Relaxed structures from a DFT study of 3C-SiC (F-43m) with P on 0.926% of the C sites (4.5×10²⁰ cm⁻³); periodic array of neutral dopants, at the undoped r2SCAN lattice

They can include metastable forms, forms that only their symmetry keeps from distorting, and reference structures, such as a clean host or a free molecule. Many lattices were held, and may come from another functional.

A doped cell (107 C, 1 P and 108 Si atoms), relaxed in r2SCAN on the undoped crystal's lattice:
216
Lattice="13.07 0 0 0 13.07 0 0 0 13.07" pbc="T T T"
Si 4.373 0.002 0.002
Si 8.709 0.003 0.003
Si 2.18 2.195 0.002
Si 6.54 2.183 0.002
Si 10.859 2.211 0.006
Si 4.361 4.361 0.002
Si 8.706 4.364 0.003
Si 13.067 4.361 0.003
Si 2.181 6.53 0.003
Si 6.542 6.528 0.003
Si 10.887 6.53 0.002
Si 4.389 8.681 0.006
Si 8.709 8.709 0.002
Si 13.068 8.697 0.002
Si 6.54 10.889 0.003
Si 10.875 10.89 0.002
Si 12.92 0.15 0.15
Si 2.328 10.742 0.15
C 1.089 1.128 1.128
C 5.449 1.092 1.092
C 9.795 1.095 1.095
C 3.27 3.271 1.092
C 7.623 3.271 1.092
C 11.975 3.275 1.095
C 1.089 5.446 1.091
C 5.449 5.445 1.092
C 9.799 5.447 1.092
C 3.273 7.616 1.095
C 7.625 7.621 1.092
C 11.978 7.621 1.092
C 1.089 9.764 1.128
C 5.454 9.797 1.095
C 9.799 9.8 1.092
C 3.306 11.981 1.128
C 7.624 11.981 1.091
C 11.942 11.981 1.128
Si 2.18 0.002 2.195
Si 6.54 0.002 2.183
Si 10.859 0.006 2.211
Si 4.359 2.18 2.18
Si 8.707 2.184 2.184
Si 13.064 2.211 2.211
Si 2.181 4.361 2.183
Si 6.536 4.357 2.182
Si 10.886 4.363 2.184
Si 4.363 6.529 2.184
Si 8.713 6.534 2.182
Si 13.068 6.53 2.183
Si 2.185 8.681 2.211
Si 6.541 8.707 2.184
Si 10.89 8.711 2.18
Si 4.389 10.885 2.211
Si 8.709 10.889 2.183
Si 13.068 10.89 2.195
C 3.27 1.092 3.271
C 7.623 1.092 3.271
C 11.975 1.095 3.275
C 1.092 3.282 3.282
C 5.447 3.268 3.268
C 9.8 3.27 3.27
C 3.27 5.445 3.271
C 7.624 5.446 3.269
C 11.978 5.447 3.271
C 1.087 7.609 3.282
C 5.449 7.621 3.27
C 9.802 7.624 3.268
C 3.273 9.797 3.275
C 7.625 9.8 3.271
C 11.978 9.8 3.271
C 1.089 11.981 3.271
C 5.461 11.983 3.282
C 9.788 11.978 3.282
Si 4.361 0.002 4.361
Si 8.706 0.003 4.364
Si 13.067 0.003 4.361
Si 2.181 2.183 4.361
Si 6.536 2.182 4.357
Si 10.886 2.184 4.363
Si 4.36 4.357 4.357
Si 8.711 4.359 4.359
Si 13.067 4.364 4.364
Si 2.181 6.528 4.364
Si 6.537 6.533 4.359
Si 10.888 6.534 4.357
Si 4.363 8.707 4.363
Si 8.713 8.71 4.357
Si 13.068 8.709 4.361
Si 2.181 10.889 4.361
Si 6.542 10.889 4.364
Si 10.887 10.889 4.361
C 1.089 1.091 5.446
C 5.449 1.092 5.445
C 9.799 1.092 5.447
C 3.27 3.271 5.445
C 7.624 3.269 5.446
C 11.978 3.271 5.447
C 1.089 5.446 5.446
C 5.447 5.446 5.446
C 9.801 5.446 5.446
C 3.27 7.621 5.447
C 7.624 7.623 5.446
C 11.978 7.621 5.445
C 1.089 9.8 5.446
C 5.449 9.8 5.447
C 9.799 9.8 5.445
C 3.27 11.981 5.446
C 7.624 11.981 5.446
C 11.979 11.981 5.446
Si 2.181 0.003 6.53
Si 6.542 0.003 6.528
Si 10.887 0.002 6.53
Si 4.363 2.184 6.529
Si 8.713 2.182 6.534
Si 13.068 2.183 6.53
Si 2.181 4.364 6.528
Si 6.537 4.359 6.533
Si 10.888 4.357 6.534
Si 4.36 6.534 6.534
Si 8.711 6.533 6.533
Si 13.067 6.528 6.528
Si 2.181 8.709 6.53
Si 6.536 8.71 6.534
Si 10.886 8.707 6.529
Si 4.361 10.889 6.53
Si 8.706 10.889 6.528
Si 13.067 10.889 6.53
C 3.273 1.095 7.616
C 7.625 1.092 7.621
C 11.978 1.092 7.621
C 1.087 3.282 7.609
C 5.449 3.27 7.621
C 9.802 3.268 7.624
C 3.27 5.447 7.621
C 7.624 5.446 7.623
C 11.978 5.445 7.621
C 1.092 7.609 7.609
C 5.447 7.624 7.624
C 9.8 7.621 7.621
C 3.27 9.8 7.621
C 7.623 9.8 7.621
C 11.975 9.797 7.616
C 1.089 11.981 7.62
C 5.461 11.978 7.609
C 9.788 11.983 7.609
Si 4.389 0.006 8.681
Si 8.709 0.002 8.709
Si 13.068 0.002 8.697
Si 2.185 2.211 8.681
Si 6.541 2.184 8.707
Si 10.89 2.18 8.711
Si 4.363 4.363 8.707
Si 8.713 4.357 8.71
Si 13.068 4.361 8.709
Si 2.181 6.53 8.709
Si 6.536 6.534 8.71
Si 10.886 6.529 8.707
Si 4.359 8.711 8.711
Si 8.707 8.707 8.707
Si 13.064 8.681 8.681
Si 2.18 10.89 8.697
Si 6.54 10.889 8.709
Si 10.859 10.885 8.681
C 1.089 1.128 9.764
C 5.454 1.095 9.797
C 9.799 1.092 9.8
C 3.273 3.275 9.797
C 7.625 3.271 9.8
C 11.978 3.271 9.8
C 1.089 5.446 9.8
C 5.449 5.447 9.8
C 9.799 5.445 9.8
C 3.27 7.621 9.8
C 7.623 7.621 9.8
C 11.975 7.616 9.797
C 1.089 9.764 9.764
C 5.449 9.8 9.8
C 9.795 9.797 9.797
C 3.306 11.981 9.764
C 7.624 11.981 9.8
C 11.942 11.981 9.764
Si 2.328 0.15 10.742
Si 12.92 10.742 10.742
Si 6.54 0.003 10.889
Si 10.875 0.002 10.89
Si 4.389 2.211 10.885
Si 8.709 2.183 10.889
Si 13.068 2.195 10.89
Si 2.181 4.361 10.889
Si 6.542 4.364 10.889
Si 10.887 4.361 10.889
Si 4.361 6.53 10.889
Si 8.706 6.528 10.889
Si 13.067 6.53 10.889
Si 2.18 8.697 10.89
Si 6.54 8.709 10.889
Si 10.859 8.681 10.885
Si 4.373 10.89 10.89
Si 8.709 10.889 10.889
C 3.306 1.128 11.981
C 7.624 1.091 11.981
C 11.942 1.128 11.981
C 1.089 3.271 11.981
C 5.461 3.282 11.983
C 9.788 3.282 11.978
C 3.27 5.446 11.981
C 7.624 5.446 11.981
C 11.979 5.446 11.981
C 1.089 7.62 11.981
C 5.461 7.609 11.978
C 9.788 7.609 11.983
C 3.306 9.764 11.981
C 7.624 9.8 11.981
C 11.942 9.764 11.981
P 1.089 11.981 11.981
C 5.45 11.981 11.981
C 9.799 11.981 11.981
